Relaxed structures: Zn2SSe

One point defect at a time was put into Zn2SSe: Zn-on-S antisite; Zn vacancy. The perfect cell has 32 atoms. Its lattice was held, and the atoms relaxed.

Zn2SSe (P-4m2), relaxed in PBE (GPAW):
{"group": "P-4m2", "cell": {"a": 3.948, "c": 5.582}, "sites": [["S", "1b", 0.5, 0.5, 0], ["Se", "1d", 0, 0, 0.5], ["Zn", "2g", 0, 0.5, 0.2371]]}

A neutral Zn-on-S antisite in Zn2SSe (P-4m2), 32-atom cell, spin-polarized, relaxed in PBE (GPAW):
{"group": "I-42m", "cell": {"a": 11.167, "c": 11.165}, "sites": [["S", "2b", 0, 0, 0.5], ["S", "4c", 0, 0.5, 0], ["S", "8i", 0.2391, 0.2391, 0.4961], ["Se", "16j", 0.0009, 0.2492, 0.2447], ["Zn", "2a", 0, 0, 0], ["Zn", "8i", 0.1204, 0.1204, 0.6238], ["Zn", "8i", 0.1384, 0.1384, 0.1098], ["Zn", "16j", 0.122, 0.3737, 0.3805]]}

A neutral Zn vacancy in Zn2SSe (P-4m2), 32-atom cell, spin-polarized, relaxed in PBE (GPAW):
{"group": "Fmm2", "cell": {"a": 15.793, "b": 15.793, "c": 11.165}, "sites": [["S", "8c", 0, 0.1241, 0.8758], ["S", "8c", 0, 0.1258, 0.3764], ["S", "16e", 0.2496, 0.1246, 0.3746], ["Se", "8d", 0.1154, 0, 0.6205], ["Se", "8d", 0.1272, 0, 0.1263], ["Se", "16e", 0.1247, 0.2492, 0.6249], ["Zn", "4a", 0, 0, 0.9953], ["Zn", "8b", 0.25, 0.25, 0.4932], ["Zn", "8c", 0, 0.2483, 0.4894], ["Zn", "8d", 0.2443, 0, 0.4954], ["Zn", "16e", 0.1215, 0.1259, 0.2598], ["Zn", "16e", 0.1248, 0.1218, 0.7549]]}
